Relaxed structures: NbW4Mo5

One point defect at a time was put into NbW4Mo5: Nb vacancy; Mo-on-Nb antisite. The perfect cell has 40 atoms. Its lattice was held, and the atoms relaxed.

A neutral Nb vacancy in NbW4Mo5 (P4/mmm), 40-atom cell, relaxed in r2SCAN:
{"group": "I4/mmm", "cell": {"a": 6.337, "c": 31.775}, "sites": [["Mo", "8f", 0.25, 0.25, 0.25], ["Mo", "16m", 0.2476, 0.2476, 0.0516], ["Mo", "16m", 0.25, 0.25, 0.3494], ["Nb", "2b", 0, 0, 0.5], ["Nb", "4c", 0, 0.5, 0], ["W", "4e", 0, 0, 0.0998], ["W", "4e", 0, 0, 0.1998], ["W", "4e", 0, 0, 0.3001], ["W", "4e", 0, 0, 0.4], ["W", "8g", 0, 0.5, 0.1001], ["W", "8g", 0, 0.5, 0.2001]]}

A neutral Nb vacancy in NbW4Mo5 (P4/mmm), 40-atom cell, relaxed in PBEsol:
{"group": "I4/mmm", "cell": {"a": 6.3, "c": 31.56}, "sites": [["Mo", "8f", 0.25, 0.25, 0.25], ["Mo", "16m", 0.2476, 0.2476, 0.0512], ["Mo", "16m", 0.25, 0.25, 0.1505], ["Nb", "2b", 0, 0, 0.5], ["Nb", "4c", 0, 0.5, 0], ["W", "4e", 0, 0, 0.0996], ["W", "4e", 0, 0, 0.1998], ["W", "4e", 0, 0, 0.3002], ["W", "4e", 0, 0, 0.4002], ["W", "8g", 0, 0.5, 0.1], ["W", "8g", 0, 0.5, 0.2001]]}

A neutral Mo-on-Nb antisite in NbW4Mo5 (P4/mmm), 40-atom cell, relaxed in r2SCAN:
{"group": "I4/mmm", "cell": {"a": 6.337, "c": 31.775}, "sites": [["Mo", "2a", 0, 0, 0], ["Mo", "8f", 0.25, 0.25, 0.25], ["Mo", "16m", 0.2488, 0.2488, 0.0513], ["Mo", "16m", 0.25, 0.25, 0.3493], ["Nb", "2b", 0, 0, 0.5], ["Nb", "4c", 0, 0.5, 0], ["W", "4e", 0, 0, 0.1004], ["W", "4e", 0, 0, 0.2001], ["W", "4e", 0, 0, 0.2997], ["W", "4e", 0, 0, 0.3992], ["W", "8g", 0, 0.5, 0.1004], ["W", "8g", 0, 0.5, 0.2002]]}

A neutral Mo-on-Nb antisite in NbW4Mo5 (P4/mmm), 40-atom cell, relaxed in PBEsol:
{"group": "I4/mmm", "cell": {"a": 6.3, "c": 31.56}, "sites": [["Mo", "2a", 0, 0, 0], ["Mo", "8f", 0.25, 0.25, 0.25], ["Mo", "16m", 0.2489, 0.2489, 0.0511], ["Mo", "16m", 0.25, 0.25, 0.3494], ["Nb", "2b", 0, 0, 0.5], ["Nb", "4c", 0, 0.5, 0], ["W", "4e", 0, 0, 0.1003], ["W", "4e", 0, 0, 0.2001], ["W", "4e", 0, 0, 0.2997], ["W", "4e", 0, 0, 0.3993], ["W", "8g", 0, 0.5, 0.1004], ["W", "8g", 0, 0.5, 0.2002]]}
